Crystal record: Al5GaN6 (C2/m)

This crystal was modelled from Sc5InN6 (C2/m; itself made from ScN by substitution) by replacing In by Ga, then replacing Sc by Al.

How was it computed?
The geometry is from PBEsol (VASP, 520 eV cutoff) under symmetry constraints. Single-point runs followed with r2SCAN (VASP). Values from the machine-learned potential PET-OMAD-S follow a separate relaxation.

Computing times, on virtual CPUs of a shared server
Method | k-points | One run
PBEsol (VASP) | 8×5×8 | 2.9 min on 2 CPUs
r2SCAN (VASP) | 8×5×8 | 8.8 min on 2 CPUs
PET-OMAD-S | n/a | under 1 s on 1 CPU
One run is the wall time to compute the 12-atom cell from scratch, at fixed geometry with those k-points, plus any analysis of its bands, orbitals and charges, which differs between methods.

Where are the atoms?
data_Al5GaN6
_symmetry_space_group_name_H-M 'C2/m'
_symmetry_Int_Tables_number 12
_cell_length_a 14.979
_cell_length_b 2.883
_cell_length_c 4.993
_cell_angle_alpha 90
_cell_angle_beta 109.47
_cell_angle_gamma 90
loop_
_atom_site_label
_atom_site_fract_x
_atom_site_fract_y
_atom_site_fract_z
N1 0.2504 0 0.7495
N2 0.9136 0 0.0855
N3 0.4154 0 0.577
Al1 0.167 0 0.3342
Al2 0.3321 0 0.166
Al3 0 0 0.5
Ga1 0 0.5 0

Al has 6 N at 2.01 to 2.04 Å; Ga has 6 N at 2.07 Å.

What does the calculation predict?
Property | Method and value
Band gap (eV) | PBEsol gives 3.34, r2SCAN gives 4.10
Formation energy (eV/atom) | PBEsol gives −1.197, PET-OMAD-S gives −1.182
Volume per atom (Å³) | PBEsol gives 8.47, PET-OMAD-S gives 8.48
Bulk modulus (GPa) | PET-OMAD-S gives 256
Harmonic-mean electron mass (m_e) | PBEsol gives 0.436

In PBEsol the gap is indirect; the valence edge is mainly N p; the conduction edge is mainly Ga s and Al s.

What is known of its stability?
At 0 K, PET-OMAD-S finds no imaginary vibration in a supercell of 48 atoms.